Relaxed structures: MgZn2

In MgZn2, every Zn atom was replaced by Cd or W. Each began in the structure of MgZn2, and the atoms and the lattice relaxed within its symmetry.

MgZn2 (Fd-3m), relaxed in LDA (Quantum ESPRESSO):
{"group": "Fd-3m", "origin": 2, "cell": {"a": 7.131}, "sites": [["Mg", "8b", 0.125, 0.125, 0.625], ["Zn", "16c", 0, 0, 0]]}

MgZn2 (Fd-3m), relaxed in PW91 (SIESTA):
{"group": "Fd-3m", "origin": 2, "cell": {"a": 7.289}, "sites": [["Mg", "8b", 0.125, 0.125, 0.625], ["Zn", "16c", 0, 0, 0]]}

MgCd2 (Fd-3m), unstable to distortion according to a learned potential, relaxed in LDA (Quantum ESPRESSO):
{"group": "Fd-3m", "origin": 2, "cell": {"a": 7.892}, "sites": [["Cd", "16c", 0, 0, 0], ["Mg", "8b", 0.125, 0.125, 0.625]]}

MgCd2 (Fd-3m), unstable to distortion according to a learned potential, relaxed in r2SCAN (VASP):
{"group": "Fd-3m", "origin": 2, "cell": {"a": 8.087}, "sites": [["Cd", "16c", 0, 0, 0], ["Mg", "8b", 0.125, 0.125, 0.625]]}

MgW2 (Fd-3m), relaxed in LDA (Quantum ESPRESSO):
{"group": "Fd-3m", "origin": 2, "cell": {"a": 7.464}, "sites": [["Mg", "8b", 0.125, 0.125, 0.625], ["W", "16c", 0, 0, 0]]}

MgW2 (Fd-3m), relaxed in r2SCAN (VASP):
{"group": "Fd-3m", "origin": 2, "cell": {"a": 7.565}, "sites": [["Mg", "8b", 0.125, 0.125, 0.625], ["W", "16c", 0, 0, 0]]}

MgW2 (Fd-3m), relaxed in PW91 (SIESTA):
{"group": "Fd-3m", "origin": 2, "cell": {"a": 7.61}, "sites": [["Mg", "8b", 0.125, 0.125, 0.625], ["W", "16c", 0, 0, 0]]}

MgCd2 (Fd-3m), held on the lattice of MgZn2, relaxed in PBE (VASP):
{"group": "Fd-3m", "origin": 2, "cell": {"a": 7.375}, "sites": [["Cd", "16c", 0, 0, 0], ["Mg", "8b", 0.125, 0.125, 0.625]]}

MgCd2 (Fd-3m), held on the lattice of MgZn2, relaxed in LDA (Quantum ESPRESSO):
{"group": "Fd-3m", "origin": 2, "cell": {"a": 7.131}, "sites": [["Cd", "16c", 0, 0, 0], ["Mg", "8b", 0.125, 0.125, 0.625]]}

MgCd2 (Fd-3m), held on the lattice of MgZn2, relaxed in r2SCAN (VASP):
{"group": "Fd-3m", "origin": 2, "cell": {"a": 7.276}, "sites": [["Cd", "16c", 0, 0, 0], ["Mg", "8b", 0.125, 0.125, 0.625]]}
